Relaxed structures: NaBiS2

Films of NaBiS2 with (11-20) faces were cut to different thicknesses. Each has the bulk's composition, and bare surfaces. The in-plane lattice was held at the bulk's, and all atoms relaxed.

The (11-20) surface of NaBiS2 (R-3m), 6.0 Å film, relaxed in PBEsol (VASP):
12
Lattice="7.1095 -0.0004 0 -2.265 6.5716 0 0 0 17.0135" pbc="T T F"
Na 3.555 0 6.572
S 1.056 1.676 6.574
Bi -1.132 3.286 6.599
S 3.788 4.895 6.574
Bi 0 0 8.507
S 4.86 1.749 8.507
Na 2.422 3.286 8.507
S -0.015 4.823 8.507
Na 3.555 0 10.441
S 1.056 1.676 10.44
Bi -1.132 3.286 10.414
S 3.788 4.895 10.44
